Relaxed structures: AgCuAsO4

In AgCuAsO4, one Ag atom in 4 was replaced by Cd, Pt or Pb. All runs used one cell of 28 atoms, in which the atoms and the lattice relaxed.

AgCuAsO4 (I-4), spin-polarized, relaxed in r2SCAN+rVV10:
{"group": "I-4", "cell": {"a": 5.671, "c": 5.717}, "sites": [["Ag", "2a", 0, 0, 0], ["As", "2d", 0, 0.5, 0.75], ["Cu", "2b", 0, 0, 0.5], ["O", "8g", 0.1452, 0.2987, 0.5836]]}

AgCuAsO4 (I-4), spin-polarized, relaxed in HISS (doubtful: it relaxed to a cell whose proportions differ from the given one's by over 8%):
{"group": "I-4", "cell": {"a": 5.545, "c": 6.532}, "sites": [["Ag", "2a", 0, 0, 0], ["As", "2d", 0, 0.5, 0.75], ["Cu", "2b", 0, 0, 0.5], ["O", "8g", 0.1417, 0.2941, 0.6061]]}

Cd substituting for Ag in AgCuAsO4 (I-4), 1 in 4, spin-polarized, relaxed in r2SCAN:
{"group": "I-4", "cell": {"a": 7.932, "c": 12.318}, "sites": [["Ag", "2b", 0, 0, 0.5], ["Ag", "2c", 0, 0.5, 0.25], ["Ag", "2d", 0, 0.5, 0.75], ["As", "8g", 0.2457, 0.2489, 0.1231], ["Cd", "2a", 0, 0, 0], ["Cu", "4e", 0, 0, 0.2699], ["Cu", "4f", 0, 0.5, 0.0085], ["O", "8g", 0.0665, 0.2177, 0.1951], ["O", "8g", 0.0736, 0.7237, 0.4529], ["O", "8g", 0.0738, 0.7324, 0.9566], ["O", "8g", 0.0773, 0.2269, 0.6986]]}

Cd substituting for Ag in AgCuAsO4 (I-4), 1 in 4, spin-polarized, relaxed in PBEsol:
{"group": "I-4", "cell": {"a": 7.912, "c": 12.127}, "sites": [["Ag", "2b", 0, 0, 0.5], ["Ag", "2c", 0, 0.5, 0.25], ["Ag", "2d", 0, 0.5, 0.75], ["As", "8g", 0.2471, 0.2495, 0.1245], ["Cd", "2a", 0, 0, 0], ["Cu", "4e", 0, 0, 0.2655], ["Cu", "4f", 0, 0.5, 0.0103], ["O", "8g", 0.0659, 0.2223, 0.1993], ["O", "8g", 0.0712, 0.7332, 0.9558], ["O", "8g", 0.0718, 0.7266, 0.4544], ["O", "8g", 0.0739, 0.2287, 0.7021]]}

Cd substituting for Ag in AgCuAsO4 (I-4), 1 in 4, spin-polarized, relaxed in r2SCAN+rVV10:
{"group": "I-4", "cell": {"a": 7.956, "c": 11.88}, "sites": [["Ag", "2b", 0, 0, 0.5], ["Ag", "2c", 0, 0.5, 0.25], ["Ag", "2d", 0, 0.5, 0.75], ["As", "8g", 0.2464, 0.2497, 0.1237], ["Cd", "2a", 0, 0, 0], ["Cu", "4e", 0, 0, 0.2667], ["Cu", "4f", 0, 0.5, 0.0074], ["O", "8g", 0.0676, 0.2197, 0.1985], ["O", "8g", 0.0741, 0.7242, 0.4558], ["O", "8g", 0.0742, 0.7328, 0.958], ["O", "8g", 0.0775, 0.2267, 0.7022]]}

Pt substituting for Ag in AgCuAsO4 (I-4), 1 in 4, spin-polarized, relaxed in r2SCAN:
{"group": "I-4", "cell": {"a": 7.997, "c": 11.574}, "sites": [["Ag", "2b", 0, 0, 0.5], ["Ag", "2c", 0, 0.5, 0.25], ["Ag", "2d", 0, 0.5, 0.75], ["As", "8g", 0.2442, 0.2489, 0.1205], ["Cu", "4e", 0, 0, 0.2385], ["Cu", "4f", 0, 0.5, 0.0136], ["O", "8g", 0.073, 0.2308, 0.6913], ["O", "8g", 0.0737, 0.7191, 0.4576], ["O", "8g", 0.0802, 0.7525, 0.9748], ["O", "8g", 0.0818, 0.2225, 0.2133], ["Pt", "2a", 0, 0, 0]]}

Pt substituting for Ag in AgCuAsO4 (I-4), 1 in 4, spin-polarized, relaxed in PBEsol (doubtful):
{"group": "I-4", "cell": {"a": 7.935, "c": 11.638}, "sites": [["Ag", "2b", 0, 0, 0.5], ["Ag", "2c", 0, 0.5, 0.25], ["Ag", "2d", 0, 0.5, 0.75], ["As", "8g", 0.2466, 0.2493, 0.1193], ["Cu", "4e", 0, 0, 0.2254], ["Cu", "4f", 0, 0.5, 0.0162], ["O", "8g", 0.0683, 0.7235, 0.4575], ["O", "8g", 0.0695, 0.2344, 0.692], ["O", "8g", 0.0773, 0.2243, 0.2099], ["O", "8g", 0.0795, 0.7531, 0.9778], ["Pt", "2a", 0, 0, 0]]}

Pt substituting for Ag in AgCuAsO4 (I-4), 1 in 4, spin-polarized, relaxed in r2SCAN+rVV10:
{"group": "I-4", "cell": {"a": 7.998, "c": 11.253}, "sites": [["Ag", "2b", 0, 0, 0.5], ["Ag", "2c", 0, 0.5, 0.25], ["Ag", "2d", 0, 0.5, 0.75], ["As", "8g", 0.2434, 0.7508, 0.8785], ["Cu", "4e", 0, 0, 0.2422], ["Cu", "4f", 0, 0.5, 0.5108], ["O", "8g", 0.074, 0.7693, 0.3051], ["O", "8g", 0.0746, 0.2807, 0.5399], ["O", "8g", 0.0798, 0.2474, 0.0245], ["O", "8g", 0.0816, 0.7768, 0.7827], ["Pt", "2a", 0, 0, 0]]}

Pt substituting for Ag in AgCuAsO4 (I-4), 1 in 4, spin-polarized, relaxed in HSE06:
{"group": "I-4", "cell": {"a": 7.964, "c": 12.165}, "sites": [["Ag", "2b", 0, 0, 0.5], ["Ag", "2c", 0, 0.5, 0.25], ["Ag", "2d", 0, 0.5, 0.75], ["As", "8g", 0.2435, 0.2476, 0.12], ["Cu", "4e", 0, 0, 0.2441], ["Cu", "4f", 0, 0.5, 0.019], ["O", "8g", 0.0728, 0.7185, 0.4509], ["O", "8g", 0.0736, 0.2295, 0.6877], ["O", "8g", 0.0825, 0.7544, 0.9723], ["O", "8g", 0.0828, 0.2191, 0.2091], ["Pt", "2a", 0, 0, 0]]}

Pt substituting for Ag in AgCuAsO4 (I-4), 1 in 4, spin-polarized, relaxed in HISS:
{"group": "I-4", "cell": {"a": 7.909, "c": 12.215}, "sites": [["Ag", "2b", 0, 0, 0.5], ["Ag", "2c", 0, 0.5, 0.25], ["Ag", "2d", 0, 0.5, 0.75], ["As", "8g", 0.2431, 0.2477, 0.1204], ["Cu", "4e", 0, 0, 0.25], ["Cu", "4f", 0, 0.5, 0.0183], ["O", "8g", 0.0731, 0.7187, 0.4496], ["O", "8g", 0.0747, 0.229, 0.6879], ["O", "8g", 0.0828, 0.2181, 0.2081], ["O", "8g", 0.0834, 0.7549, 0.9704], ["Pt", "2a", 0, 0, 0]]}

Pb substituting for Ag in AgCuAsO4 (I-4), 1 in 4, spin-polarized, relaxed in r2SCAN:
{"group": "I-4", "cell": {"a": 8.081, "c": 12.144}, "sites": [["Ag", "2b", 0, 0, 0.5], ["Ag", "2c", 0, 0.5, 0.25], ["Ag", "2d", 0, 0.5, 0.75], ["As", "8g", 0.2461, 0.7532, 0.3729], ["Cu", "4e", 0, 0, 0.2635], ["Cu", "4f", 0, 0.5, 0.0075], ["O", "8g", 0.0721, 0.2186, 0.1944], ["O", "8g", 0.0744, 0.7251, 0.4516], ["O", "8g", 0.0795, 0.2211, 0.7096], ["O", "8g", 0.082, 0.714, 0.9513], ["Pb", "2a", 0, 0, 0]]}

Pb substituting for Ag in AgCuAsO4 (I-4), 1 in 4, spin-polarized, relaxed in PBEsol:
{"group": "I-4", "cell": {"a": 8.057, "c": 11.941}, "sites": [["Ag", "2b", 0, 0, 0.5], ["Ag", "2c", 0, 0.5, 0.25], ["Ag", "2d", 0, 0.5, 0.75], ["As", "8g", 0.2452, 0.7546, 0.3723], ["Cu", "4e", 0, 0, 0.2592], ["Cu", "4f", 0, 0.5, 0.007], ["O", "8g", 0.0705, 0.2224, 0.1968], ["O", "8g", 0.0722, 0.7283, 0.4539], ["O", "8g", 0.0762, 0.2231, 0.7127], ["O", "8g", 0.0798, 0.715, 0.9519], ["Pb", "2a", 0, 0, 0]]}

Pb substituting for Ag in AgCuAsO4 (I-4), 1 in 4, spin-polarized, relaxed in r2SCAN+rVV10:
{"group": "I-4", "cell": {"a": 8.103, "c": 11.698}, "sites": [["Ag", "2b", 0, 0, 0.5], ["Ag", "2c", 0, 0.5, 0.25], ["Ag", "2d", 0, 0.5, 0.75], ["As", "8g", 0.2452, 0.7535, 0.3729], ["Cu", "4e", 0, 0, 0.262], ["Cu", "4f", 0, 0.5, 0.0043], ["O", "8g", 0.0731, 0.2203, 0.1973], ["O", "8g", 0.0747, 0.7255, 0.4552], ["O", "8g", 0.0795, 0.2213, 0.7126], ["O", "8g", 0.083, 0.7147, 0.9543], ["Pb", "2a", 0, 0, 0]]}

Pb substituting for Ag in AgCuAsO4 (I-4), 1 in 4, spin-polarized, relaxed in HSE06 (doubtful: it relaxed to a cell whose proportions differ from the given one's by over 8%):
{"group": "I-4", "cell": {"a": 7.982, "c": 13.209}, "sites": [["Ag", "2b", 0, 0, 0.5], ["Ag", "2c", 0, 0.5, 0.25], ["Ag", "2d", 0, 0.5, 0.75], ["As", "8g", 0.2468, 0.7501, 0.3776], ["Cu", "4e", 0, 0, 0.2719], ["Cu", "4f", 0, 0.5, 0.0032], ["O", "8g", 0.0682, 0.2154, 0.1823], ["O", "8g", 0.0752, 0.7215, 0.4515], ["O", "8g", 0.0811, 0.713, 0.9508], ["O", "8g", 0.0817, 0.2213, 0.6975], ["Pb", "2a", 0, 0, 0]]}

Pb substituting for Ag in AgCuAsO4 (I-4), 1 in 4, spin-polarized, relaxed in HISS (doubtful: it relaxed to a cell whose proportions differ from the given one's by over 8%):
{"group": "I-4", "cell": {"a": 7.924, "c": 13.266}, "sites": [["Ag", "2b", 0, 0, 0.5], ["Ag", "2c", 0, 0.5, 0.25], ["Ag", "2d", 0, 0.5, 0.75], ["As", "8g", 0.247, 0.7506, 0.3776], ["Cu", "4e", 0, 0, 0.2681], ["Cu", "4f", 0, 0.5, 0.0041], ["O", "8g", 0.0691, 0.2157, 0.182], ["O", "8g", 0.0761, 0.7208, 0.4505], ["O", "8g", 0.082, 0.7123, 0.9505], ["O", "8g", 0.0824, 0.221, 0.6969], ["Pb", "2a", 0, 0, 0]]}
